Relaxed structures: Pd6SnTe2

In Pd6SnTe2, one Te atom in 12 was replaced by Cl, Se or Br. All runs used one cell of 54 atoms, in which the atoms and the lattice relaxed.

Pd6SnTe2 (P31m), relaxed in PBEsol:
{"group": "P31m", "cell": {"a": 7.423, "c": 3.251}, "sites": [["Pd", "3c", 0, 0.3698, 0.0004], ["Pd", "3c", 0, 0.7086, 0.5], ["Sn", "1a", 0, 0, 0.9995], ["Te", "2b", "1/3", "2/3", 0.4997]]}

Pd6SnTe2 (P31m), relaxed in HSE06:
{"group": "P31m", "cell": {"a": 7.409, "c": 3.333}, "sites": [["Pd", "3c", 0, 0.2878, 0.5005], ["Pd", "3c", 0, 0.6268, 0.9995], ["Sn", "1a", 0, 0, 0.0009], ["Te", "2b", "1/3", "2/3", 0.4995]]}

Cl substituting for Te in Pd6SnTe2 (P31m), 1 in 12, relaxed in PBEsol:
{"group": "R3", "cell": {"a": 12.829, "c": 19.484}, "sites": [["Cl", "3a", 0, 0, 0.2489], ["Pd", "9b", 0.0852, 0.208, 0.6663], ["Pd", "9b", 0.0853, 0.2083, 0.4995], ["Pd", "9b", 0.0878, 0.2091, 0.0004], ["Pd", "9b", 0.0878, 0.2155, 0.1629], ["Pd", "9b", 0.0885, 0.2164, 0.3361], ["Pd", "9b", 0.0889, 0.211, 0.8349], ["Pd", "9b", 0.1926, 0.7553, 0.9171], ["Pd", "9b", 0.1935, 0.7639, 0.7492], ["Pd", "9b", 0.1937, 0.7613, 0.0825], ["Pd", "9b", 0.1946, 0.7621, 0.4186], ["Pd", "9b", 0.1962, 0.7661, 0.2499], ["Pd", "9b", 0.1973, 0.7691, 0.5834], ["Sn", "9b", 0.0004, 0.6679, 0.6662], ["Sn", "9b", 0.0006, 0.6671, 0.1674], ["Te", "3a", 0, 0, 0.0873], ["Te", "3a", 0, 0, 0.4113], ["Te", "3a", 0, 0, 0.5814], ["Te", "3a", 0, 0, 0.7502], ["Te", "3a", 0, 0, 0.9185], ["Te", "9b", 0.0003, 0.3336, 0.0832], ["Te", "9b", 0.0088, 0.3391, 0.9166]]}

Se substituting for Te in Pd6SnTe2 (P31m), 1 in 12, relaxed in PBEsol:
{"group": "R3", "cell": {"a": 12.837, "c": 19.441}, "sites": [["Pd", "9b", 0.0851, 0.2089, 0.4991], ["Pd", "9b", 0.086, 0.2101, 0.6673], ["Pd", "9b", 0.0864, 0.2087, 0.9995], ["Pd", "9b", 0.0871, 0.2094, 0.8331], ["Pd", "9b", 0.0876, 0.2107, 0.333], ["Pd", "9b", 0.0878, 0.2114, 0.1676], ["Pd", "9b", 0.1937, 0.7631, 0.751], ["Pd", "9b", 0.1939, 0.7637, 0.0817], ["Pd", "9b", 0.1942, 0.7638, 0.4173], ["Pd", "9b", 0.1947, 0.7652, 0.9168], ["Pd", "9b", 0.1953, 0.7655, 0.5828], ["Pd", "9b", 0.198, 0.7587, 0.2504], ["Se", "3a", 0, 0, 0.5829], ["Sn", "9b", 0.0006, 0.6682, 0.6662], ["Sn", "9b", 0.002, 0.667, 0.1673], ["Te", "3a", 0, 0, 0.0835], ["Te", "3a", 0, 0, 0.2518], ["Te", "3a", 0, 0, 0.4201], ["Te", "3a", 0, 0, 0.7462], ["Te", "3a", 0, 0, 0.9151], ["Te", "9b", 0.0004, 0.3336, 0.7501], ["Te", "9b", 0.0037, 0.335, 0.2502]]}

Se substituting for Te in Pd6SnTe2 (P31m), 1 in 12, relaxed in HSE06:
{"group": "R3", "cell": {"a": 12.792, "c": 20.002}, "sites": [["Pd", "9b", 0.0821, 0.208, 0.1652], ["Pd", "9b", 0.0833, 0.2102, 0.3342], ["Pd", "9b", 0.0838, 0.2065, 0.6665], ["Pd", "9b", 0.0842, 0.2071, 0.4999], ["Pd", "9b", 0.0856, 0.2102, 0.9994], ["Pd", "9b", 0.0862, 0.211, 0.8347], ["Pd", "9b", 0.1908, 0.7623, 0.748], ["Pd", "9b", 0.1912, 0.762, 0.4184], ["Pd", "9b", 0.1912, 0.762, 0.0838], ["Pd", "9b", 0.1924, 0.7649, 0.5835], ["Pd", "9b", 0.1931, 0.7646, 0.2496], ["Pd", "9b", 0.1946, 0.7561, 0.9171], ["Se", "3a", 0, 0, 0.2487], ["Sn", "9b", 0, 0.6687, 0.1675], ["Sn", "9b", 0.0004, 0.6653, 0.9994], ["Te", "3a", 0, 0, 0.085], ["Te", "3a", 0, 0, 0.4136], ["Te", "3a", 0, 0, 0.5825], ["Te", "3a", 0, 0, 0.7505], ["Te", "3a", 0, 0, 0.9182], ["Te", "9b", 0.0003, 0.3334, 0.0834], ["Te", "9b", 0.005, 0.3359, 0.9167]]}

Br substituting for Te in Pd6SnTe2 (P31m), 1 in 12, relaxed in PBEsol:
{"group": "R3", "cell": {"a": 12.838, "c": 19.538}, "sites": [["Br", "3a", 0, 0, 0.5823], ["Pd", "9b", 0.0853, 0.2087, 0.8329], ["Pd", "9b", 0.0854, 0.2085, 0.9996], ["Pd", "9b", 0.0873, 0.209, 0.3337], ["Pd", "9b", 0.088, 0.2152, 0.4969], ["Pd", "9b", 0.088, 0.2101, 0.1676], ["Pd", "9b", 0.0884, 0.216, 0.6691], ["Pd", "9b", 0.1911, 0.7597, 0.2505], ["Pd", "9b", 0.1934, 0.7616, 0.4161], ["Pd", "9b", 0.1936, 0.7639, 0.0828], ["Pd", "9b", 0.1948, 0.7625, 0.7514], ["Pd", "9b", 0.1951, 0.7646, 0.5833], ["Pd", "9b", 0.1964, 0.7677, 0.9168], ["Sn", "9b", 0.0001, 0.6671, 0.8337], ["Sn", "9b", 0.0005, 0.6681, 0], ["Te", "3a", 0, 0, 0.0834], ["Te", "3a", 0, 0, 0.251], ["Te", "3a", 0, 0, 0.4179], ["Te", "3a", 0, 0, 0.7474], ["Te", "3a", 0, 0, 0.9154], ["Te", "9b", 0.0004, 0.3334, 0.4165], ["Te", "9b", 0.0054, 0.3376, 0.2499]]}
